Crystal record: TiPtPdAu (I-4m2)

The starting structure is a calculated one from the Alexandria database (agm005181260).

Method
r2SCAN: meta-GGA DFT (our DFT code), gave the structure
HSE06: hybrid DFT (our DFT code), at the r2SCAN geometry
PBEsol: plane-wave DFT (our DFT code), relaxed for itself
PET-OMat-S: machine-learned potential, relaxed for itself

Computing times, on virtual CPUs of a shared AMD EPYC server
Method | k-points | One run
r2SCAN (our DFT code) | 12×12×12 | 74 s on 1 CPU
r2SCAN (VASP) | 12×12×12 | not given
PBEsol (our DFT code) | 12×12×12 | 55 s on 1 CPU
mBEEF (VASP) | 12×12×12 | not given
r2SCAN+SOC (our DFT code) | 12×12×12 | 2.5 min on 1 CPU
HSE06 (our DFT code) | 11×11×11 | 61 s on 8 CPUs
PET-OMat-S | n/a | under 1 s on 1 CPU
One run is the wall time to compute the 4-atom cell from scratch, at fixed geometry with those k-points, plus any analysis of its bands, orbitals and charges, which differs between methods.

The Fermi velocity is from interpolated bands, which at times puts it 10 to 20% too low. HSE06 tends to make a metal's bands too wide and its moments too large, so a GGA is often nearer to measurement. The density of states is a broadened average over interpolated bands, and can be 20% or more from the value at the Fermi level itself.

Properties
Property | r2SCAN | HSE06 | PBEsol | PET-OMat-S
Formation energy (eV/atom) | −0.685 | n/a | −0.677 | −0.648
Volume per atom (Å³) | 15.49 | n/a | 15.18 | 15.79
Bulk modulus (GPa) | n/a | n/a | 218 | 193
Density of states at E_F (states/eV per atom) | 0.37 | 0.30 | 0.39 | n/a
Shear modulus (GPa) | n/a | n/a | 88 | 74
Debye temperature from elasticity (K) | n/a | n/a | 327 | 301
Highest phonon at Γ (cm⁻¹) | n/a | n/a | 215 | 207
Mean Fermi velocity (10⁵ m/s) | 5.0 | 6.2 | 4.8 | n/a

It has no band gap in r2SCAN. It has none in HSE06 either. The force field EAM disagrees on the shear modulus, giving 33 GPa.

Stability
At 0 K, PBEsol finds no imaginary vibration at the zone centre.

Structure
The crystal is tetragonal (I-4m2). Its primitive cell in extended XYZ format, in Å:
4
Lattice="-1.9881 1.9881 3.9192 1.9881 -1.9881 3.9192 1.9881 1.9881 -3.9192" pbc="T T T"
Ti 0 0 0
Pd 1.988 0 1.96
Pt 0 1.988 1.96
Au 0 0 3.919